Relaxed structures: InAlP2

Hydrostatic pressure was applied to InAlP2. The atoms and the lattice relaxed at each pressure.

InAlP2 (R3m), at 0.5 GPa, relaxed in PBEsol (VASP):
{"group": "R3m", "cell": {"a": 4.001, "c": 19.62}, "sites": [["Al", "3a", 0, 0, 0.5004], ["In", "3a", 0, 0, 0.9992], ["P", "3a", 0, 0, 0.3806], ["P", "3a", 0, 0, 0.8697]]}

InAlP2 (R3m), at 1 GPa, relaxed in PBEsol (VASP):
{"group": "R3m", "cell": {"a": 3.992, "c": 19.579}, "sites": [["Al", "3a", 0, 0, 0.4996], ["In", "3a", 0, 0, 0.0008], ["P", "3a", 0, 0, 0.1303], ["P", "3a", 0, 0, 0.6194]]}

InAlP2 (R3m), at 2 GPa, relaxed in PBEsol (VASP):
{"group": "R3m", "cell": {"a": 3.976, "c": 19.501}, "sites": [["Al", "3a", 0, 0, 0.5005], ["In", "3a", 0, 0, 0.9991], ["P", "3a", 0, 0, 0.3807], ["P", "3a", 0, 0, 0.8697]]}
